Relaxed structures: KCuZrS3

In KCuZrS3, one Cu atom in 6 was replaced by Zn, Cd or Pb. All runs used one cell of 36 atoms, in which the atoms and the lattice relaxed.

KCuZrS3 (Cmcm), relaxed in PBE (Quantum ESPRESSO):
{"group": "Cmcm", "cell": {"a": 3.764, "b": 14.322, "c": 9.821}, "sites": [["Cu", "4c", 0, 0.4677, 0.25], ["K", "4c", 0, 0.2545, 0.75], ["S", "4c", 0, 0.0645, 0.25], ["S", "8f", 0, 0.3806, 0.0542], ["Zr", "4a", 0, 0, 0]]}

Zn substituting for Cu in KCuZrS3 (Cmcm), 1 in 6, relaxed in PBE (Quantum ESPRESSO) (doubtful):
{"group": "Amm2", "cell": {"a": 9.872, "b": 11.245, "c": 14.377}, "sites": [["Cu", "2b", 0.5, 0, 0.8655], ["Cu", "4d", 0, 0.1651, 0.2997], ["Cu", "4e", 0.5, 0.1686, 0.3667], ["K", "2a", 0, 0, 0.0809], ["K", "2b", 0.5, 0, 0.5851], ["K", "4d", 0, 0.1672, 0.5789], ["K", "4e", 0.5, 0.1647, 0.0872], ["S", "2a", 0, 0, 0.3975], ["S", "2b", 0.5, 0, 0.2706], ["S", "4c", 0.1956, 0, 0.7144], ["S", "4c", 0.3057, 0, 0.9524], ["S", "4d", 0, 0.1679, 0.8973], ["S", "4e", 0.5, 0.1671, 0.7677], ["S", "8f", 0.1952, 0.1669, 0.213], ["S", "8f", 0.3057, 0.1661, 0.4541], ["Zn", "2a", 0, 0, 0.8014], ["Zr", "4c", 0.2485, 0, 0.3311], ["Zr", "8f", 0.2572, 0.1717, 0.835]]}

Cd substituting for Cu in KCuZrS3 (Cmcm), 1 in 6, relaxed in PBE (Quantum ESPRESSO):
{"group": "Amm2", "cell": {"a": 9.922, "b": 11.311, "c": 14.43}, "sites": [["Cd", "2a", 0, 0, 0.7972], ["Cu", "2b", 0.5, 0, 0.8663], ["Cu", "4d", 0, 0.1629, 0.2992], ["Cu", "4e", 0.5, 0.1669, 0.3664], ["K", "2a", 0, 0, 0.0801], ["K", "2b", 0.5, 0, 0.5855], ["K", "4d", 0, 0.1657, 0.5795], ["K", "4e", 0.5, 0.165, 0.0872], ["S", "2a", 0, 0, 0.397], ["S", "2b", 0.5, 0, 0.2701], ["S", "4c", 0.2128, 0, 0.7106], ["S", "4c", 0.3047, 0, 0.9513], ["S", "4d", 0, 0.177, 0.9013], ["S", "4e", 0.5, 0.1681, 0.7696], ["S", "8f", 0.1952, 0.167, 0.2138], ["S", "8f", 0.3067, 0.1649, 0.4535], ["Zr", "4c", 0.2485, 0, 0.3311], ["Zr", "8f", 0.2588, 0.1736, 0.8356]]}

Pb substituting for Cu in KCuZrS3 (Cmcm), 1 in 6, relaxed in PBE (Quantum ESPRESSO):
{"group": "Amm2", "cell": {"a": 10.149, "b": 11.24, "c": 14.54}, "sites": [["Cu", "2b", 0.5, 0, 0.88], ["Cu", "4d", 0, 0.1635, 0.2982], ["Cu", "4e", 0.5, 0.1629, 0.3767], ["K", "2a", 0, 0, 0.0855], ["K", "2b", 0.5, 0, 0.5832], ["K", "4d", 0, 0.1892, 0.5506], ["K", "4e", 0.5, 0.1674, 0.0951], ["Pb", "2a", 0, 0, 0.7355], ["S", "2a", 0, 0, 0.3955], ["S", "2b", 0.5, 0, 0.2779], ["S", "4c", 0.2618, 0, 0.7189], ["S", "4c", 0.3042, 0, 0.9594], ["S", "4d", 0, 0.153, 0.8779], ["S", "4e", 0.5, 0.1725, 0.782], ["S", "8f", 0.1969, 0.1685, 0.2174], ["S", "8f", 0.3029, 0.1641, 0.4576], ["Zr", "4c", 0.2486, 0, 0.3329], ["Zr", "8f", 0.2651, 0.1702, 0.8398]]}
